Relaxed structures: PrAu2Si2

Films of PrAu2Si2 with (100) faces were cut to different thicknesses. Each has the bulk's composition, and bare surfaces. The in-plane lattice was held at the bulk's, and all atoms relaxed.

PrAu2Si2 (I4/mmm), spin-polarized, relaxed in PBEsol:
{"group": "I4/mmm", "cell": {"a": 4.249, "c": 10.253}, "sites": [["Au", "4d", 0, 0.5, 0.25], ["Pr", "2a", 0, 0, 0], ["Si", "4e", 0, 0, 0.3869]]}

The (100) surface of PrAu2Si2 (I4/mmm), 4.2 Å film, spin-polarized, relaxed in PBEsol:
10
Lattice="10.253 0 0 0 4.2489 0 0 0 15.1243" pbc="T T F"
Au 2.535 0 6.448
Au 7.718 0 6.448
Si 1.249 2.124 6.557
Si 9.004 2.124 6.557
Pr 5.126 2.124 6.777
Pr 0 0 8.347
Si 3.878 0 8.567
Si 6.375 0 8.567
Au 2.591 2.124 8.676
Au 7.662 2.124 8.676
